Monoclinic Ga4AlBN4BiSb from first principles

Ga4AlBN4BiSb was modelled from Ga2BAs2Sb (Imm2; itself made from GaAs by substitution) by replacing 50% of the B by Al in an ordered pattern, then replacing As by N, then replacing 50% of the Sb by Bi in an ordered pattern.

How was it computed?
Structure relaxed by r2SCAN in our DFT code.

Computing times, on virtual CPUs of a shared AMD EPYC server
Method | k-points | One run
r2SCAN (our DFT code) | 6×6×5 | 2 min on 1 CPU
r2SCAN (VASP) | 6×6×5 | not given
r2SCAN+SOC (our DFT code) | 6×6×5 | 3.1 min on 2 CPUs
HSE06 (our DFT code) | 6×6×5 | 2.1 min on 6 CPUs
HISS (our DFT code) | 6×6×5 | 2.1 min on 6 CPUs
One run is the wall time to compute the 12-atom cell from scratch, at fixed geometry with those k-points, plus any analysis of its bands, orbitals and charges, which differs between methods.

A machine-learned potential finds that this structure, once disturbed, distorts and gains at least 135 meV per atom. The density of states is a broadened average over interpolated bands, and can be 20% or more from the value at the Fermi level itself.

Where are the atoms?
The crystal is monoclinic (Cm). Its primitive cell in extended XYZ format, in Å:
12
Lattice="1.6906 5.0389 2.6367 -1.6906 5.0389 -2.6367 -3.3595 0 5.2568" pbc="T T T"
Al -1.617 5.039 -1.992
B -1.766 5.039 3.321
Ga -3.341 3.053 4.974
Ga -1.686 8.016 2.331
Ga -1.686 2.062 2.331
Ga -3.341 7.024 4.974
N -1.729 3.595 3.827
N 0.046 8.32 1.264
N -1.729 6.482 3.827
N 0.046 1.758 1.264
Bi -0.112 5.039 1.436
Sb -3.248 5.039 1.35

What is known of its stability?
At 0 K, PBEsol in our DFT code finds it unstable against strain.

What does the calculation predict?
Property | r2SCAN
Formation energy (eV/atom) | −0.037
Volume per atom (Å³) | 14.90
Density of states within 0.4 eV of E_F (states/eV per atom) | 0.21

It has no band gap in r2SCAN. It has none in HSE06 or HISS either. Local-orbital optB88-vdW in the program CP2K has no result, as it relaxes the crystal to another structure. The machine-learned potential MACE-MPA-0 has no result, as it relaxes the crystal to another structure.